Relaxed structures: Sr3Ga2O6

In Sr3Ga2O6, every Ga atom was replaced by Sc or In. Each began in the structure of Sr3Ga2O6, and the atoms and the lattice relaxed within its symmetry.

Sr3In2O6 (I4/mmm), held on the lattice of Sr3Ga2O6, relaxed in HSE06 (VASP):
{"group": "I4/mmm", "cell": {"a": 3.854, "c": 20.219}, "sites": [["In", "4e", 0, 0, 0.3977], ["O", "4e", 0, 0, 0.2968], ["O", "8g", 0, 0.5, 0.0781], ["Sr", "2a", 0, 0, 0], ["Sr", "4e", 0, 0, 0.183]]}

Sr3In2O6 (I4/mmm), held on the lattice of Sr3Ga2O6, relaxed in PBEsol (VASP):
{"group": "I4/mmm", "cell": {"a": 3.849, "c": 20.087}, "sites": [["In", "4e", 0, 0, 0.3975], ["O", "4e", 0, 0, 0.2959], ["O", "8g", 0, 0.5, 0.0775], ["Sr", "2a", 0, 0, 0], ["Sr", "4e", 0, 0, 0.1824]]}

Sr3In2O6 (I4/mmm), held on the lattice of Sr3Ga2O6, relaxed in r2SCAN (VASP):
{"group": "I4/mmm", "cell": {"a": 3.859, "c": 20.222}, "sites": [["In", "4e", 0, 0, 0.398], ["O", "4e", 0, 0, 0.2967], ["O", "8g", 0, 0.5, 0.078], ["Sr", "2a", 0, 0, 0], ["Sr", "4e", 0, 0, 0.1828]]}
